Relaxed structures: VFe4Al3

One point defect at a time was put into VFe4Al3: Al vacancy (site 1 of 2); V vacancy; Fe vacancy (8-fold site). The perfect cell has 32 atoms. Its lattice was held, and the atoms relaxed.

VFe4Al3 (P4/mmm), spin-polarized, relaxed in r2SCAN:
{"group": "P4/mmm", "cell": {"a": 2.838, "c": 11.458}, "sites": [["Al", "1b", 0, 0, 0.5], ["Al", "2g", 0, 0, 0.2488], ["Fe", "2h", 0.5, 0.5, 0.1182], ["Fe", "2h", 0.5, 0.5, 0.3759], ["V", "1a", 0, 0, 0]]}

A neutral Al vacancy (site 1 of 2) in VFe4Al3 (P4/mmm), 32-atom cell, spin-polarized, relaxed in r2SCAN (doubtful):
{"group": "I4/mmm", "cell": {"a": 5.676, "c": 22.916}, "sites": [["Al", "2b", 0, 0, 0.5], ["Al", "4c", 0, 0.5, 0], ["Al", "4e", 0, 0, 0.1312], ["Al", "4e", 0, 0, 0.3766], ["Al", "8g", 0, 0.5, 0.1262], ["Fe", "16m", 0.2289, 0.2289, 0.0593], ["Fe", "16m", 0.2483, 0.2483, 0.3092], ["V", "4d", 0, 0.5, 0.25], ["V", "4e", 0, 0, 0.2512]]}

A neutral Al vacancy (site 1 of 2) in VFe4Al3 (P4/mmm), 32-atom cell, spin-polarized, relaxed in PBEsol:
{"group": "I4/mmm", "cell": {"a": 5.665, "c": 22.743}, "sites": [["Al", "2b", 0, 0, 0.5], ["Al", "4c", 0, 0.5, 0], ["Al", "4e", 0, 0, 0.1283], ["Al", "4e", 0, 0, 0.378], ["Al", "8g", 0, 0.5, 0.125], ["Fe", "16m", 0.2334, 0.2334, 0.0593], ["Fe", "16m", 0.2487, 0.2487, 0.3095], ["V", "4d", 0, 0.5, 0.25], ["V", "4e", 0, 0, 0.2509]]}

A neutral V vacancy in VFe4Al3 (P4/mmm), 32-atom cell, spin-polarized, relaxed in r2SCAN (doubtful):
{"group": "I4/mmm", "cell": {"a": 5.676, "c": 22.916}, "sites": [["Al", "4d", 0, 0.5, 0.25], ["Al", "4e", 0, 0, 0.1291], ["Al", "4e", 0, 0, 0.25], ["Al", "4e", 0, 0, 0.3725], ["Al", "8g", 0, 0.5, 0.1271], ["Fe", "16m", 0.2422, 0.2422, 0.0587], ["Fe", "16m", 0.2493, 0.2493, 0.3116], ["V", "2b", 0, 0, 0.5], ["V", "4c", 0, 0.5, 0]]}

A neutral V vacancy in VFe4Al3 (P4/mmm), 32-atom cell, spin-polarized, relaxed in PBEsol:
{"group": "I4/mmm", "cell": {"a": 5.665, "c": 22.743}, "sites": [["Al", "4d", 0, 0.5, 0.25], ["Al", "4e", 0, 0, 0.1238], ["Al", "4e", 0, 0, 0.2496], ["Al", "4e", 0, 0, 0.377], ["Al", "8g", 0, 0.5, 0.1237], ["Fe", "16m", 0.2477, 0.2477, 0.0579], ["Fe", "16m", 0.249, 0.249, 0.3132], ["V", "2b", 0, 0, 0.5], ["V", "4c", 0, 0.5, 0]]}

A neutral Fe vacancy (8-fold site) in VFe4Al3 (P4/mmm), 32-atom cell, spin-polarized, relaxed in r2SCAN (doubtful):
{"group": "I4mm", "cell": {"a": 5.676, "c": 22.916}, "sites": [["Al", "8c", 0.2433, 0.2433, 0.0017], ["Al", "8c", 0.2439, 0.2439, 0.1262], ["Al", "8c", 0.249, 0.249, 0.3728], ["Fe", "2a", 0, 0, 0.0644], ["Fe", "2a", 0, 0, 0.1916], ["Fe", "2a", 0, 0, 0.3076], ["Fe", "2a", 0, 0, 0.5658], ["Fe", "2a", 0, 0, 0.69], ["Fe", "2a", 0, 0, 0.8084], ["Fe", "2a", 0, 0, 0.9354], ["Fe", "4b", 0, 0.5, 0.0627], ["Fe", "4b", 0, 0.5, 0.1909], ["Fe", "4b", 0, 0.5, 0.3092], ["Fe", "4b", 0, 0.5, 0.4366], ["V", "8c", 0.2494, 0.2494, 0.7495]]}

A neutral Fe vacancy (8-fold site) in VFe4Al3 (P4/mmm), 32-atom cell, spin-polarized, relaxed in PBEsol:
{"group": "I4mm", "cell": {"a": 5.665, "c": 22.743}, "sites": [["Al", "8c", 0.2464, 0.2464, 0.3754], ["Al", "8c", 0.2469, 0.2469, 0.4993], ["Al", "8c", 0.2485, 0.2485, 0.1251], ["Fe", "2a", 0, 0, 0.0616], ["Fe", "2a", 0, 0, 0.1903], ["Fe", "2a", 0, 0, 0.3077], ["Fe", "2a", 0, 0, 0.5653], ["Fe", "2a", 0, 0, 0.6905], ["Fe", "2a", 0, 0, 0.8096], ["Fe", "2a", 0, 0, 0.9375], ["Fe", "4b", 0, 0.5, 0.0612], ["Fe", "4b", 0, 0.5, 0.1911], ["Fe", "4b", 0, 0.5, 0.3105], ["Fe", "4b", 0, 0.5, 0.4372], ["V", "8c", 0.2494, 0.2494, 0.7502]]}
